Relaxed structures from a DFT study of N on O's site in ZrO2 (P42/nmc)

They can include metastable forms and reference structures, such as a clean host or a free molecule. Learned potentials proposed many of the starting structures, and made any amorphous part.

A periodic cell (NO95Zr48, charge +4, atomic moments summing to 0.8 μB), relaxed in r2SCAN:
144
Lattice="0 -7.2017 10.4544 7.2017 -10.8025 0 7.2017 10.8025 0" pbc="T T T"
O 1.94 -0.024 0.088
O 8.12 -2.718 0.239
O 4.157 -2.522 0.237
O 4.453 0.788 0.161
O 11.668 0.893 0.249
O 4.523 -6.306 0.294
O 8.046 -6.243 0.255
O 11.719 -2.682 0.272
O 8.096 0.894 0.279
O 4.598 4.544 0.273
O 8.036 4.459 0.331
O 8.283 8.135 0.253
Zr 4.462 -4.459 1.304
Zr 8.102 -4.453 1.335
Zr 11.7 -4.483 1.332
Zr 8.137 -0.934 1.317
Zr 11.669 -0.91 1.341
Zr 4.499 2.733 1.294
Zr 8.087 6.263 1.323
Zr 8.043 -7.946 1.405
Zr 4.594 -0.902 1.439
Zr 8.103 2.691 1.394
Zr 11.674 2.734 1.358
Zr 0.794 -1.109 1.574
O 9.879 -8.142 2.338
O 6.305 -4.533 2.35
O 6.273 -8.072 2.421
O 9.889 -4.569 2.364
O 2.684 -4.439 2.358
O 2.718 -0.998 2.37
O 6.361 -0.904 2.416
O 9.902 -0.909 2.384
O 6.293 2.678 2.385
O 9.892 2.717 2.424
O 6.29 6.28 2.38
O 13.393 -0.957 2.491
O 8.056 -9.956 2.745
O 4.504 0.867 2.849
O 8.092 -6.361 2.88
O 4.459 -6.269 2.88
O 11.662 -2.762 2.895
O 0.847 -2.705 2.904
O 4.564 -2.71 2.851
O 8.118 -2.727 2.865
O 8.118 0.903 2.892
O 11.69 0.919 2.873
O 4.494 4.436 2.867
O 8.1 4.506 2.999
Zr 6.267 -9.892 3.947
Zr 6.252 -6.297 3.924
Zr 9.91 -6.303 3.934
Zr 2.743 -2.683 3.918
Zr 6.336 -2.704 3.941
Zr 2.676 0.912 3.875
Zr 6.32 0.901 3.943
Zr 6.259 4.489 3.947
Zr 2.71 -6.301 4.012
Zr 9.897 -2.712 3.956
Zr 13.427 -2.705 3.993
Zr 9.903 0.882 3.955
O 6.283 -11.681 5.02
O 6.257 -8.085 5.001
O 9.927 -8.114 4.956
O 2.667 -4.465 4.974
O 6.265 -4.503 4.978
O 9.943 -4.514 4.99
O 13.564 -4.516 5.008
O 2.699 -0.864 4.956
O 6.322 -0.914 4.994
O 9.947 -0.929 4.994
O 6.385 2.691 5.019
O 9.887 2.671 5.069
O 8.087 -9.878 5.418
O 4.509 -9.895 5.49
O 4.462 -6.296 5.471
O 8.108 -6.296 5.48
O 11.741 -6.312 5.479
O 4.48 -2.669 5.453
O 8.11 -2.72 5.485
O 11.751 -2.72 5.516
O 0.894 -2.638 5.467
O 8.121 0.844 5.484
O 4.546 0.915 5.482
O 8.179 4.5 5.799
Zr 8.12 -11.649 6.524
Zr 4.538 -8.103 6.537
Zr 8.12 -8.102 6.509
Zr 11.723 -8.109 6.544
Zr 4.582 -4.456 6.497
Zr 8.123 -4.508 6.537
Zr 0.884 -4.379 6.501
Zr 4.518 -0.883 6.513
Zr 11.745 -0.888 6.539
Zr 8.129 2.596 6.532
Zr 11.706 -4.518 6.554
Zr 8.068 -0.953 6.569
O 6.329 -11.725 7.607
O 9.937 -11.666 7.582
O 6.34 -8.184 7.597
O 9.893 -8.167 7.564
O 2.716 -4.656 7.566
O 13.517 -4.664 7.626
O 9.886 -4.46 7.608
O 6.368 -4.334 7.563
O 6.273 -0.937 7.601
O 9.924 -0.849 7.608
O 6.37 2.919 7.659
O 2.712 -7.932 7.798
O 4.765 -6.242 7.964
O 8.117 -13.558 8.096
O 4.503 -9.897 8.078
O 8.127 -9.944 8.077
O 8.095 -6.307 8.084
O 11.542 -6.306 8.058
O 4.463 -2.757 8.095
O 11.735 -2.743 8.121
O 8.083 0.927 8.072
O 4.582 0.994 8.113
O 8.143 -2.606 8.154
O 0.902 -6.06 9.027
Zr 3.085 -6.129 8.993
Zr 2.7 -10.103 9.09
Zr 6.346 -9.888 9.087
Zr 9.939 -9.896 9.125
Zr 6.3 -13.479 9.209
Zr 6.401 -6.351 9.239
Zr 9.815 -6.304 9.195
Zr 13.183 -6.288 9.183
Zr 9.931 -2.776 9.155
Zr 6.3 -2.696 9.157
Zr 2.71 -2.647 9.153
Zr 6.331 0.954 9.213
O 9.939 -11.695 10.2
O 6.158 -11.624 10.2
O 9.882 -8.106 10.207
O 6.23 -4.551 10.196
O 9.896 -4.519 10.249
O 2.805 -4.432 10.211
O 9.912 -0.996 10.207
O 6.394 -0.829 10.206
O 6.296 -15.32 10.284
O 6.323 -8.152 10.262
O 13.555 -8.064 10.331
N 1.022 -6.249 10.379

A periodic cell (NO39Zr20, charge +2, atomic moments summing to 0.7 μB), relaxed in r2SCAN:
60
Lattice="3.6008 7.2017 -5.2272 3.6008 7.2017 5.2272 7.2017 -3.6008 -5.2272" pbc="T T T"
O 9.872 2.723 -8.078
O 8.067 4.508 -7.586
Zr 9.913 4.531 -6.567
Zr 6.26 4.655 -6.464
O 9.856 2.743 -5.493
O 6.311 2.762 -5.512
O 13.559 9.787 -5.471
O 6.77 -1.229 -5.408
O 9.917 6.291 -5.427
O 5.969 6.481 -5.449
N 7.547 -2.318 -5.056
O 8.058 0.972 -4.954
O 7.983 4.63 -5.002
O 8.089 8.096 -5.008
O 4.517 4.409 -4.917
O 11.761 8.028 -4.932
Zr 4.554 2.52 -3.967
Zr 8.042 2.819 -3.99
Zr 11.734 9.863 -3.952
Zr 11.712 6.243 -3.87
Zr 8.159 6.361 -3.851
Zr 8.129 9.882 -3.908
Zr 4.476 6.155 -3.829
Zr 8.184 -0.7 -3.748
O 6.295 2.664 -2.865
O 9.876 2.704 -2.922
O 9.929 9.787 -2.874
O 6.308 -0.898 -2.827
O 2.756 2.664 -2.843
O 6.318 6.293 -2.84
O 9.908 6.277 -2.796
O 6.375 9.906 -2.784
O 4.521 0.872 -2.386
O 8.044 4.47 -2.424
O 4.522 8.088 -2.406
O 8.107 8.084 -2.366
O 8.147 0.866 -2.273
O 4.494 4.592 -2.329
O 11.749 8.044 -2.346
O 8.124 11.705 -2.337
Zr 9.868 4.243 -1.47
Zr 2.763 0.984 -1.368
Zr 9.944 8.228 -1.376
Zr 6.325 0.869 -1.278
Zr 2.688 4.516 -1.256
Zr 6.303 4.484 -1.302
Zr 6.27 8.002 -1.345
Zr 6.374 11.551 -1.216
O 2.617 2.681 -0.18
O 6.337 2.689 -0.247
O 6.326 6.267 -0.195
O 6.431 9.743 -0.203
O 8.19 4.481 0.204
O 8.434 7.898 0.238
O 4.506 8.076 0.223
O 4.472 4.475 0.269
Zr 4.501 6.292 1.294
Zr 8.063 6.184 1.39
O 6.302 6.292 2.404
O 4.524 8.062 2.839

A periodic cell (NO39Zr20, charge +2, atomic moments summing to 0.7 μB), relaxed in r2SCAN:
60
Lattice="3.6008 7.2017 -5.2272 3.6008 7.2017 5.2272 7.2017 -3.6008 -5.2272" pbc="T T T"
O 9.845 2.683 -8.034
O 8.115 4.5 -7.612
Zr 6.273 4.348 -6.633
Zr 9.955 4.584 -6.602
O 6.328 2.614 -5.531
O 9.761 2.859 -5.451
O 9.883 6.307 -5.439
O 5.686 6.729 -5.418
O 13.582 9.884 -5.434
N 4.923 7.819 -5.061
O 4.602 4.421 -4.98
O 7.732 4.706 -5
O 7.991 8.079 -5.044
O 11.724 8.103 -4.98
O 8.117 0.958 -4.935
Zr 4.57 2.58 -4.005
Zr 8.056 2.861 -3.986
Zr 8.08 9.928 -3.984
Zr 8.135 -0.798 -3.867
Zr 11.717 6.289 -3.95
Zr 11.694 9.896 -3.927
Zr 4.442 6.087 -3.766
Zr 8.163 6.394 -3.849
O 6.304 -0.914 -2.862
O 2.739 2.672 -2.942
O 6.321 2.726 -2.884
O 9.865 2.712 -2.865
O 6.312 6.28 -2.85
O 6.337 9.844 -2.886
O 9.891 9.992 -2.897
O 9.922 6.287 -2.84
O 8.121 0.788 -2.351
O 4.573 0.918 -2.441
O 8.107 4.51 -2.403
O 4.504 8.09 -2.405
O 8.157 8.075 -2.377
O 11.7 8.081 -2.357
O 8.065 11.719 -2.38
O 4.467 4.522 -2.3
Zr 2.763 1.137 -1.475
Zr 9.865 4.401 -1.377
Zr 6.317 0.892 -1.323
Zr 6.292 4.509 -1.3
Zr 9.952 7.938 -1.262
Zr 6.322 8.064 -1.349
Zr 6.32 11.676 -1.295
Zr 2.64 4.65 -1.233
O 6.251 2.687 -0.27
O 2.705 2.809 -0.274
O 6.37 9.858 -0.286
O 10.194 6.125 -0.238
O 6.318 6.293 -0.213
O 8.12 4.476 0.203
O 8.218 7.971 0.211
O 4.518 8.105 0.208
O 4.459 4.575 0.269
Zr 8.063 6.22 1.35
Zr 4.516 6.346 1.356
O 6.318 6.293 2.436
O 4.5 8.12 2.821

A periodic cell (NO95Zr48, charge +5), relaxed in r2SCAN:
144
Lattice="0 -7.2017 10.4544 7.2017 -10.8025 0 7.2017 10.8025 0" pbc="T T T"
N 0.913 0.57 0.049
O 8.19 -6.013 0.198
O 8.096 -2.643 0.168
O 12.024 0.798 0.196
O 8.139 0.878 0.233
O 8.175 4.374 0.238
O 8.027 7.918 0.24
O 4.622 -6.358 0.28
O 4.405 -2.653 0.275
O 12.271 -2.475 0.307
O 4.353 0.926 0.253
O 4.35 4.436 0.302
O 8.233 -9.972 1.291
Zr 8.145 -7.719 1.312
Zr 4.512 -4.503 1.254
Zr 11.751 -4.478 1.272
Zr 4.459 -0.857 1.33
Zr 8.062 -0.897 1.322
Zr 11.774 2.646 1.323
Zr 8.095 -4.325 1.379
Zr 11.666 -0.873 1.413
Zr 8.089 2.643 1.369
Zr 4.468 2.686 1.369
Zr 8.145 6.098 1.351
Zr 0.975 -1.388 1.566
O 9.921 -4.421 2.347
O 6.278 -0.914 2.349
O 9.926 2.66 2.338
O 6.492 -8.353 2.419
O 2.763 -4.664 2.36
O 6.273 -4.461 2.369
O 9.862 -0.919 2.375
O 6.287 2.709 2.396
O 6.324 6.25 2.364
O 9.814 -8.187 2.485
O 13.643 -0.842 2.471
O 2.625 -0.795 2.569
O 8.1 -6.227 2.823
O 11.657 0.861 2.846
O 4.596 -6.492 2.879
O 0.963 -2.882 2.93
O 4.444 -2.663 2.882
O 8.079 -2.667 2.859
O 11.724 -2.652 2.86
O 4.544 0.899 2.88
O 8.083 0.896 2.868
O 8.114 4.438 2.878
O 4.476 4.493 2.869
Zr 2.752 -6.332 3.906
Zr 9.93 -6.294 3.943
Zr 6.262 -2.669 3.915
Zr 9.899 -2.68 3.915
Zr 9.855 0.92 3.946
Zr 6.3 4.496 3.942
Zr 6.136 -9.901 4.046
Zr 6.315 -6.274 3.977
Zr 13.468 -2.733 3.988
Zr 6.33 0.911 3.972
Zr 2.769 -2.713 4.072
Zr 2.897 0.91 4.096
O 6.268 -11.734 5.041
O 6.281 -8.08 5.019
O 2.685 -4.533 5.012
O 6.31 -4.48 4.979
O 9.888 -4.493 4.968
O 13.507 -4.502 4.987
O 6.258 -0.887 4.985
O 9.91 -0.874 4.985
O 9.929 2.69 4.999
O 9.93 -8.064 5.051
O 2.761 -0.914 5.106
O 6.261 2.695 5.052
O 8.102 -9.914 5.193
O 4.547 -9.899 5.467
O 4.505 -6.283 5.472
O 8.092 -6.295 5.465
O 11.704 -6.282 5.455
O 0.912 -2.689 5.489
O 4.5 -2.721 5.502
O 8.108 -2.674 5.462
O 11.675 -2.696 5.455
O 4.46 0.916 5.501
O 8.09 0.929 5.489
O 8.08 4.484 5.481
Zr 8.072 -11.71 6.506
Zr 4.482 -8.074 6.55
Zr 8.075 -8.101 6.481
Zr 0.931 -4.515 6.544
Zr 4.523 -4.514 6.542
Zr 8.091 -4.462 6.506
Zr 11.61 -4.481 6.482
Zr 8.133 -0.891 6.522
Zr 11.694 -8.055 6.561
Zr 4.47 -0.924 6.606
Zr 11.688 -0.925 6.567
Zr 8.068 2.731 6.595
O 6.3 -11.701 7.608
O 9.842 -11.718 7.637
O 6.297 -8.103 7.586
O 9.874 -8.13 7.597
O 2.687 -8.012 7.626
O 2.755 -4.505 7.62
O 6.311 -4.502 7.6
O 13.43 -4.486 7.559
O 9.857 -4.435 7.577
O 6.33 -0.85 7.596
O 9.887 -0.883 7.601
O 6.248 2.773 7.741
O 8.058 -9.89 7.963
O 11.577 -6.255 7.991
O 8.095 -13.547 8.087
O 4.465 -9.877 8.084
O 4.549 -6.303 8.072
O 8.102 -6.327 8.078
O 0.881 -6.199 8.054
O 8.091 -2.687 8.097
O 11.701 -2.667 8.089
O 4.517 -2.644 8.107
O 4.485 0.855 8.099
O 8.112 0.961 8.101
Zr 13.358 -6.082 8.892
Zr 9.826 -9.852 9.042
Zr 6.307 -13.407 9.137
Zr 6.264 -9.853 9.113
Zr 6.328 -6.316 9.139
Zr 2.765 -6.237 9.052
Zr 6.315 -2.818 9.136
Zr 9.91 -2.77 9.144
Zr 6.308 0.675 9.081
Zr 2.694 -9.937 9.171
Zr 9.843 -6.356 9.155
Zr 2.71 -2.611 9.181
O 6.563 -15.27 10.209
O 6.213 -11.62 10.188
O 10.173 -11.515 10.19
O 6.223 -8.072 10.217
O 10.035 -8.125 10.24
O 6.256 -4.553 10.247
O 10.101 -4.597 10.192
O 2.462 -4.501 10.229
O 6.235 -1.069 10.198
O 9.946 -0.955 10.198
O 2.577 -8.107 10.313
O 7.197 3.273 10.281

A periodic cell (NO39Zr20, charge +5), relaxed in r2SCAN:
60
Lattice="3.6008 7.2017 -5.2272 3.6008 7.2017 5.2272 7.2017 -3.6008 -5.2272" pbc="T T T"
O 9.797 2.664 -8.013
O 8.004 4.569 -7.714
Zr 9.891 4.565 -6.568
Zr 6.254 4.627 -6.535
O 10.185 6.421 -5.59
O 9.898 2.69 -5.446
O 6.243 2.806 -5.44
O 6.242 6.381 -5.341
O 14.133 10.61 -5.273
O 8.04 0.969 -5.098
O 8.165 4.615 -5.133
O 8.159 8.095 -5.129
O 12.024 8.376 -5.134
O 4.332 4.583 -5.041
Zr 11.753 6.489 -4.113
Zr 4.495 2.677 -3.982
Zr 8.096 2.809 -4.017
Zr 8.091 -0.737 -3.882
Zr 7.976 6.355 -3.935
Zr 8.065 9.853 -3.929
Zr 11.554 9.955 -3.799
Zr 4.488 6.094 -3.584
O 9.906 6.123 -2.986
O 6.312 -0.979 -2.906
O 2.649 2.532 -2.84
O 6.298 2.71 -2.84
O 9.889 2.915 -2.765
O 6.31 9.927 -2.787
O 9.816 9.892 -2.773
O 6.266 6.296 -2.7
O 7.85 4.548 -2.607
O 4.681 0.883 -2.547
O 8.159 0.908 -2.55
O 8.077 8.028 -2.461
O 11.604 8.042 -2.506
O 4.496 8.052 -2.455
O 8.116 11.778 -2.476
O 4.409 4.419 -2.393
Zr 9.494 4.691 -1.583
Zr 3.065 0.937 -1.395
Zr 6.416 0.983 -1.396
Zr 6.359 11.56 -1.414
Zr 6.194 4.405 -1.251
Zr 2.531 4.455 -1.283
Zr 6.266 8.017 -1.26
Zr 9.836 8.171 -1.292
O 9.932 6.281 -0.261
N 0.747 0.585 -0.21
O 2.56 2.607 -0.161
O 6.288 2.664 -0.155
O 6.271 6.205 -0.157
O 6.281 9.877 -0.245
O 8.135 4.417 0.062
O 8.084 8.084 0.141
O 4.417 4.417 0.165
O 4.529 8.092 0.344
Zr 4.458 6.208 1.208
Zr 8.106 6.283 1.261
O 6.23 6.521 2.442
O 4.484 8.108 3.779

A periodic cell (NO39Zr20, charge +4, atomic moments summing to 0.8 μB), relaxed in r2SCAN:
60
Lattice="3.6008 7.2017 -5.2272 3.6008 7.2017 5.2272 7.2017 -3.6008 -5.2272" pbc="T T T"
O 9.833 2.677 -7.965
O 8.129 4.49 -7.699
Zr 6.328 4.33 -6.632
Zr 9.917 4.64 -6.557
O 6.331 2.591 -5.47
O 9.822 2.91 -5.398
O 9.895 6.366 -5.359
O 5.517 6.983 -5.409
O 13.599 9.946 -5.365
O 7.957 8.138 -5.176
O 7.784 4.731 -5.072
O 8.229 0.934 -4.975
O 4.675 4.515 -5.025
O 11.717 8.15 -4.997
Zr 4.572 2.652 -4.049
Zr 8.075 2.836 -3.963
Zr 11.708 9.941 -3.963
Zr 11.747 6.332 -3.926
Zr 8.193 6.403 -3.855
Zr 8.137 9.898 -3.853
Zr 8.034 -0.669 -3.68
Zr 4.433 6.119 -3.712
O 6.328 2.846 -2.868
O 6.328 6.324 -2.872
O 2.771 2.688 -2.803
O 9.864 2.698 -2.809
O 9.939 6.295 -2.784
O 6.306 9.918 -2.834
O 9.923 9.942 -2.821
O 6.251 -0.879 -2.732
O 4.7 0.977 -2.597
O 8.153 4.562 -2.48
O 4.461 8.115 -2.439
O 8.147 8.111 -2.448
O 11.686 8.063 -2.381
O 8.137 11.746 -2.427
O 8.082 0.938 -2.341
O 4.466 4.572 -2.34
Zr 2.921 0.926 -1.732
Zr 6.364 4.506 -1.402
Zr 9.902 4.456 -1.394
Zr 2.619 4.734 -1.285
Zr 9.932 7.965 -1.292
Zr 6.276 8.088 -1.306
Zr 6.365 11.762 -1.294
Zr 6.308 0.967 -1.225
O 6.236 2.76 -0.187
O 6.114 6.201 -0.222
O 6.377 9.953 -0.228
O 1.882 2.013 -0.142
O 9.995 6.23 -0.124
N 1.153 0.881 0.077
O 8.096 4.493 0.108
O 8.034 8.003 0.126
O 4.557 8.165 0.176
O 4.032 4.341 0.261
Zr 8.157 6.228 1.246
Zr 4.456 6.325 1.286
O 6.383 6.343 2.435
O 4.505 8.066 2.732

A periodic cell (NO39Zr20, charge +5), relaxed in HSE06:
60
Lattice="3.6008 7.2017 -5.2272 3.6008 7.2017 5.2272 7.2017 -3.6008 -5.2272" pbc="T T T"
O 9.748 2.625 -7.882
O 8.095 4.555 -7.729
Zr 6.287 4.299 -6.685
Zr 9.86 4.563 -6.562
O 6.311 2.603 -5.52
O 9.864 2.786 -5.355
O 10.032 6.319 -5.419
O 13.637 10.013 -5.265
O 5.578 7.161 -5.168
O 8.047 7.935 -5.161
O 4.706 4.595 -5.071
O 7.887 4.664 -5.114
O 11.77 8.217 -5.077
O 8.119 0.92 -5.001
Zr 4.585 2.668 -4.084
Zr 11.768 6.421 -4.062
Zr 8.102 2.817 -3.955
Zr 8.039 9.807 -3.998
Zr 11.682 9.921 -3.892
Zr 8.14 -0.743 -3.787
Zr 8.22 6.28 -3.807
Zr 4.371 6.086 -3.569
O 2.723 2.472 -2.949
O 6.331 2.764 -2.923
O 6.307 9.698 -2.877
O 9.892 9.924 -2.869
O 6.371 -0.932 -2.782
O 9.991 6.064 -2.81
O 6.289 6.218 -2.818
O 9.998 2.899 -2.732
O 4.783 0.904 -2.633
O 7.992 4.493 -2.488
O 8.18 7.997 -2.475
O 8.08 11.679 -2.488
O 8.245 0.921 -2.444
O 4.367 4.413 -2.408
O 4.441 7.958 -2.374
O 11.667 7.967 -2.424
Zr 3.147 1.025 -1.586
Zr 6.462 0.883 -1.333
Zr 6.19 4.442 -1.323
Zr 9.553 4.485 -1.295
Zr 9.912 7.97 -1.31
Zr 6.315 8.075 -1.301
Zr 2.572 4.548 -1.181
Zr 6.441 11.862 -1.242
O 6.172 2.629 -0.276
O 6.371 10.01 -0.302
O 2.682 2.641 -0.233
O 6.264 6.221 -0.19
N 1.107 0.823 -0.14
O 9.873 6.234 -0.136
O 8.003 4.434 0.128
O 8.038 8.058 0.108
O 4.412 4.463 0.168
O 4.64 8.111 0.396
Zr 4.518 6.21 1.217
Zr 8.119 6.291 1.256
O 6.276 6.467 2.529
O 4.53 8.248 3.858

A periodic cell (NO39Zr20, charge +4, net moment 1 μB), relaxed in HSE06:
60
Lattice="3.6008 7.2017 -5.2272 3.6008 7.2017 5.2272 7.2017 -3.6008 -5.2272" pbc="T T T"
O 9.774 2.648 -7.956
O 8.078 4.561 -7.706
Zr 6.278 4.288 -6.674
Zr 9.853 4.545 -6.586
O 6.337 2.591 -5.525
O 9.842 2.784 -5.397
O 10.02 6.277 -5.442
O 13.584 9.925 -5.334
O 4.707 4.547 -5.068
O 7.867 4.659 -5.097
O 5.568 7.191 -5.104
O 8.083 7.943 -5.146
O 11.719 8.169 -5.057
O 8.139 0.894 -5.003
Zr 4.57 2.664 -4.048
Zr 8.103 2.799 -3.957
Zr 11.75 6.395 -4.033
Zr 8.053 9.838 -4.015
Zr 11.685 9.906 -3.924
Zr 8.124 -0.763 -3.82
Zr 8.201 6.277 -3.816
Zr 4.402 6.099 -3.646
O 2.723 2.472 -2.953
O 6.321 2.756 -2.928
O 6.296 9.715 -2.911
O 9.903 9.917 -2.877
O 6.377 -0.941 -2.809
O 10.002 2.878 -2.778
O 9.973 6.091 -2.826
O 6.305 6.186 -2.819
O 4.728 0.874 -2.581
O 8.028 4.464 -2.47
O 8.166 8.003 -2.458
O 8.073 11.64 -2.486
O 8.213 0.942 -2.433
O 4.386 4.438 -2.418
O 11.686 7.98 -2.415
O 4.463 7.944 -2.346
Zr 3.076 1.029 -1.506
Zr 6.419 0.864 -1.319
Zr 6.213 4.464 -1.33
Zr 9.613 4.452 -1.281
Zr 9.915 7.975 -1.315
Zr 6.321 8.082 -1.305
Zr 6.4 11.809 -1.284
Zr 2.603 4.564 -1.216
O 6.198 2.642 -0.288
O 2.823 2.714 -0.276
O 6.343 9.989 -0.315
O 6.322 6.245 -0.193
O 9.832 6.256 -0.15
N 1.05 0.941 -0.023
O 8.042 8.083 0.133
O 8.043 4.435 0.151
O 4.481 4.512 0.169
O 4.644 8.094 0.428
Zr 4.535 6.22 1.249
Zr 8.106 6.304 1.262
O 6.242 6.451 2.542
O 4.504 8.364 3.882

A periodic cell (NO39Zr20, charge +3), relaxed in HSE06:
60
Lattice="3.6008 7.2017 -5.2272 3.6008 7.2017 5.2272 7.2017 -3.6008 -5.2272" pbc="T T T"
O 9.672 2.688 -7.912
O 8.027 4.578 -7.629
Zr 6.255 4.314 -6.554
Zr 9.878 4.501 -6.531
O 6.229 6.321 -5.906
O 6.525 -1.066 -5.362
O 6.257 2.619 -5.449
O 9.913 2.73 -5.399
O 9.907 6.319 -5.408
O 13.591 10.02 -5.346
O 8.113 8.113 -5.08
O 4.52 4.463 -4.959
O 8.043 4.527 -5.044
O 8.093 0.98 -4.903
N 5.637 7.097 -4.896
O 11.8 8.134 -4.905
Zr 4.541 2.582 -3.982
Zr 8.314 6.327 -3.979
Zr 8.069 2.8 -3.919
Zr 11.778 6.321 -3.879
Zr 8.063 9.831 -3.927
Zr 11.597 9.95 -3.923
Zr 8.123 -0.716 -3.768
Zr 4.188 6.087 -3.711
O 6.232 6.679 -3.679
O 6.31 -0.878 -2.759
O 2.764 2.696 -2.848
O 6.316 2.749 -2.819
O 9.813 2.793 -2.789
O 9.942 6.264 -2.801
O 6.334 9.894 -2.791
O 9.85 9.888 -2.809
O 4.595 0.942 -2.454
O 4.421 8.053 -2.504
O 7.971 4.696 -2.448
O 8.104 7.996 -2.41
O 8.138 0.846 -2.311
O 4.455 4.58 -2.32
O 11.668 7.982 -2.273
O 8.092 11.813 -2.345
Zr 2.785 1.037 -1.456
Zr 9.766 4.505 -1.41
Zr 6.3 0.877 -1.297
Zr 6.242 4.378 -1.251
Zr 9.886 7.967 -1.271
Zr 6.27 8.178 -1.348
Zr 2.612 4.512 -1.186
Zr 6.364 11.752 -1.22
O 6.106 6.299 -0.728
O 6.316 2.639 -0.175
O 2.528 2.679 -0.169
O 6.354 9.901 -0.211
O 8.011 4.52 0.18
O 8.129 7.987 0.174
O 4.473 4.437 0.29
O 4.485 8.15 0.251
Zr 4.443 6.312 1.286
Zr 8.171 6.261 1.343
O 6.308 6.519 2.005
O 4.478 8.129 3.022

A periodic cell (NO39Zr20, charge +2, net moment 1 μB), relaxed in HSE06:
60
Lattice="3.6008 7.2017 -5.2272 3.6008 7.2017 5.2272 7.2017 -3.6008 -5.2272" pbc="T T T"
O 9.875 2.613 -8.099
O 8.099 4.516 -7.621
Zr 6.258 4.533 -6.574
Zr 9.798 4.569 -6.467
O 6.297 2.706 -5.562
O 9.888 2.762 -5.519
O 6.088 6.372 -5.497
O 9.921 6.364 -5.478
O 13.719 9.963 -5.508
O 8.11 1.062 -5.079
O 4.484 4.348 -5.08
O 8.061 4.612 -5.039
O 8.046 8.135 -5.029
O 11.795 8.137 -5.016
Zr 4.514 2.581 -3.97
Zr 8.086 2.829 -3.97
Zr 8.122 -0.559 -3.899
Zr 4.481 5.97 -3.9
Zr 11.711 6.318 -3.937
Zr 8.066 6.393 -3.915
Zr 8.097 9.919 -3.933
Zr 11.71 9.899 -3.935
N 4.487 8.107 -3.706
O 6.312 -0.865 -2.851
O 2.721 2.656 -2.919
O 6.299 2.699 -2.939
O 9.877 2.768 -2.921
O 6.288 6.296 -2.857
O 9.862 6.28 -2.9
O 9.902 9.919 -2.926
O 6.324 9.983 -2.869
O 4.546 0.913 -2.421
O 8.118 0.96 -2.399
O 4.489 4.452 -2.401
O 8.047 4.5 -2.421
O 11.683 8.042 -2.416
O 8.112 8.105 -2.394
O 8.11 11.773 -2.418
O 4.494 8.106 -2.332
Zr 2.778 0.917 -1.405
Zr 9.817 4.494 -1.409
Zr 6.321 0.925 -1.336
Zr 2.655 4.523 -1.321
Zr 6.279 4.49 -1.331
Zr 6.404 8.051 -1.252
Zr 9.944 8.075 -1.336
Zr 6.343 11.688 -1.316
O 2.469 2.648 -0.283
O 6.294 2.707 -0.297
O 10.102 6.241 -0.263
O 6.264 6.255 -0.259
O 6.3 9.851 -0.29
O 4.394 4.478 0.21
O 8.146 4.482 0.195
O 8.13 8.002 0.187
O 4.489 8.109 0.271
Zr 8.138 6.223 1.316
Zr 4.487 6.297 1.287
O 6.333 6.331 2.322
O 4.5 8.113 3.002

A periodic cell (NO39Zr20, charge +1), relaxed in HSE06:
60
Lattice="3.6008 7.2017 -5.2272 3.6008 7.2017 5.2272 7.2017 -3.6008 -5.2272" pbc="T T T"
O 9.866 2.716 -8.109
O 8.078 4.581 -7.599
Zr 6.305 4.488 -6.543
Zr 9.89 4.509 -6.548
O 6.303 2.701 -5.533
O 9.946 2.667 -5.519
O 6.411 6.236 -5.488
O 9.941 6.318 -5.531
O 13.428 9.879 -5.487
O 8.118 0.905 -5
O 4.484 4.498 -5.001
O 8.188 4.469 -4.987
O 8.119 8.077 -4.974
O 11.665 8.133 -5.008
Zr 11.679 6.377 -4.006
Zr 8.137 -0.881 -3.938
Zr 4.456 2.689 -3.921
Zr 8.146 2.712 -3.92
Zr 8.084 6.237 -3.91
Zr 4.462 6.283 -3.938
Zr 8.108 9.885 -3.945
Zr 11.698 9.919 -3.945
O 6.348 -0.871 -2.9
O 2.614 2.496 -2.889
O 6.3 2.7 -2.948
O 9.99 2.904 -2.889
O 9.957 6.094 -2.89
O 6.251 6.273 -2.901
O 6.337 9.887 -2.882
O 9.902 9.901 -2.91
O 4.616 0.901 -2.398
O 8.197 0.996 -2.392
O 4.407 4.405 -2.391
O 7.988 4.5 -2.398
O 8.125 8.021 -2.372
O 11.679 8.064 -2.405
O 8.125 11.74 -2.407
O 4.502 8.103 -2.341
Zr 6.416 0.916 -1.358
Zr 6.19 4.488 -1.357
Zr 2.635 4.485 -1.311
Zr 6.314 8.092 -1.319
Zr 9.898 8.117 -1.315
Zr 6.366 11.721 -1.311
Zr 2.948 0.877 -1.24
Zr 9.651 4.523 -1.238
O 2.779 2.725 -0.26
O 6.303 2.701 -0.32
O 6.264 6.284 -0.304
O 9.794 6.367 -0.26
O 6.259 9.935 -0.294
N 0.902 0.901 0.235
O 4.539 4.47 0.218
O 8.018 8.135 0.24
O 8.086 4.525 0.255
O 4.501 8.103 0.389
Zr 4.527 6.228 1.22
Zr 8.116 6.365 1.314
O 6.246 6.51 2.339
O 4.5 8.104 4.004
